Relaxed structures: Mn3CuZn4

Shear strain was applied to Mn3CuZn4 between [010] and [001]. The strain is the decrease of the right angle between them, in hundredths of a radian. Indices refer to the conventional cell of the ordered crystal (Cmmm). On the tetragonal axes of the simpler crystal in which Mn and Cu aren't told apart, [001] is of the type <110> and [010] is of the type <110>. Only the atoms relaxed in the strained cells.

Mn3CuZn4 (Cmmm), +1.2% shear strain between [010] and [001], spin-polarized, relaxed in PBEsol (GPAW):
{"group": "C2/m", "cell": {"a": 7.707, "b": 6.922, "c": 3.802, "beta": 90.69}, "sites": [["Cu", "2a", 0, 0, 0], ["Mn", "2b", 0, 0.5, 0], ["Mn", "4i", 0.2459, 0.5, 0.5003], ["Zn", "4e", 0.25, 0.25, 0], ["Zn", "4h", 0, 0.2454, 0.5]]}

Mn3CuZn4 (Cmmm), +2.4% shear strain between [010] and [001], spin-polarized, relaxed in PBEsol (GPAW):
{"group": "C2/m", "cell": {"a": 7.708, "b": 6.922, "c": 3.802, "beta": 91.38}, "sites": [["Cu", "2a", 0, 0, 0], ["Mn", "2b", 0, 0.5, 0], ["Mn", "4i", 0.2458, 0.5, 0.5007], ["Zn", "4e", 0.25, 0.25, 0], ["Zn", "4h", 0, 0.2454, 0.5]]}

Mn3CuZn4 (Cmmm), +3.6% shear strain between [010] and [001], spin-polarized, relaxed in PBEsol (GPAW):
{"group": "C2/m", "cell": {"a": 7.708, "b": 6.922, "c": 3.803, "beta": 92.06}, "sites": [["Cu", "2a", 0, 0, 0], ["Mn", "2b", 0, 0.5, 0], ["Mn", "4i", 0.2458, 0.5, 0.501], ["Zn", "4e", 0.25, 0.25, 0], ["Zn", "4h", 0, 0.2453, 0.5]]}
